Sr3MnVO7 (Amm2)

The starting structure is that of Sr3CoTaO7 (C2), with Ta replaced by V, and Co replaced by Mn.

VASP relaxed the atoms and the lattice in PBE+U, with PBE PAW potentials (O, V_pv, Mn_pv, Sr_sv), a 520 eV cutoff, Gaussian smearing of 0.05 eV, U = 3.25 eV on V d, U = 3.9 eV on Mn d and 4×4×4 k-points along the computed cell's own vectors. r2SCAN was run once at that geometry, with no U, from the same starting spins. The spins are collinear and spin–orbit coupling is left out, so no moment has an orbital part. An atom's moment is the part within a sphere round it, so the atoms' moments needn't add up to the cell's. In a test, such moments on V to Ni lay typically 0.2 to 0.4 μB from measured ordered moments. In a test, a search of spin orders like the one below ended with antiparallel spins for three in four known antiferromagnets, and with parallel ones for seven in eight ferromagnets.

Computing times, on virtual CPUs of a shared server
Method | k-points | Work | Runs | Total CPU time
PBE+U (VASP) | 4×4×4 | 1 cell of 24 atoms, relaxed | 6 | 6.2 h
r2SCAN (VASP) | 4×4×4 | 1 cell of 24 atoms, fixed geometry | 1 | 1.9 h
A total includes any relaxation, mostly from another method's geometry, and further runs for band edges, spin states, other properties or references, whose cells and meshes can differ.

The relaxed crystal lies within 0.1 Å of the higher symmetry I4mm. In a test of crystals so near a higher symmetry, about one in twenty had stopped over 1 meV per atom short of its minimum. In a metal, r2SCAN tends to overstate moments. The PBE+U formation energy is against the pure elements, each relaxed by the same method but with no U on V or Mn. It includes the fitted corrections of Wang et al. (2021) that the Materials Project uses: −0.687 eV for each O, −1.700 eV for each V and −1.668 eV for each Mn. In a test on known compounds, such values lay typically 0.05 eV per atom from measured enthalpies, and over 0.18 in one case of ten. It doesn't show whether the crystal is stable against other compounds.

The crystal is orthorhombic, Amm2 (No. 38), with a = 5.564 Å, b = 5.563 Å, c = 20.135 Å. These and the sites are of the conventional cell, and the computed one has 24 atoms.

Element | Site | Position | Spin moment in PBE+U (μB) | Spin moment in r2SCAN (μB)
O | 2a | 0, 0, 0.8049 | −0.06 | −0.01
O | 2b | 1/2, 0, 0.3057 | −0.06 | −0.02
O | 2b | 1/2, 0, 0.6914 | −0.01 | −0.01
O | 2a | 0, 0, 0.1906 | −0.04 | −0.04
O | 2b | 1/2, 0, 0.5032 | −0.03 | −0.02
O | 2a | 0, 0, 0.0044 | −0.07 | −0.06
O | 8f | 0.2478, 0.2521, 0.4056 | −0.04 | 0.02
O | 8f | 0.2562, 0.2561, 0.0970 | 0.01 | 0.02
V | 2b | 1/2, 0, 0.5957 | 0.07 | 0.10
V | 2a | 0, 0, 0.0960 | 0.98 | 0.88
Mn | 2a | 0, 0, 0.9012 | 3.49 | 3.26
Mn | 2b | 1/2, 0, 0.4011 | 3.61 | 3.36
Sr | 2b | 1/2, 0, 0.9952 | 0.00 | 0.00
Sr | 2a | 0, 0, 0.4953 | 0.00 | 0.00
Sr | 2a | 0, 0, 0.6839 | 0.00 | 0.00
Sr | 2b | 1/2, 0, 0.1840 | 0.00 | 0.00
Sr | 2b | 1/2, 0, 0.8190 | 0.00 | 0.00
Sr | 2a | 0, 0, 0.3191 | 0.00 | 0.00

Property | Method and value
Net spin moment of the 24-atom cell | PBE+U gives 7.99 μB, r2SCAN gives 7.87 μB
Formation energy | PBE+U gives −2.818 eV/atom
Volume | PBE+U gives 12.99 Å³ per atom

In PBE+U the state given has parallel spins, and no gap or one of under 0.1 eV. Its spins started with sizes of 3 μB on V and 5 μB on Mn. The crystal was first relaxed from a start with parallel spins, and two other patterns of signs were then tried at that geometry. The first state is the one given. The nearest other had antiparallel spins that don't cancel, with a net moment of 6.00 μB for this cell, and lay 2 meV per atom of Mn or V above it. So small a difference leaves the true order open. The relaxation kept the symmetry of the atoms and their starting spins. Any distortions of under 0.02 Å were then averaged out. The crystal started in the space group C2 and ended in Amm2.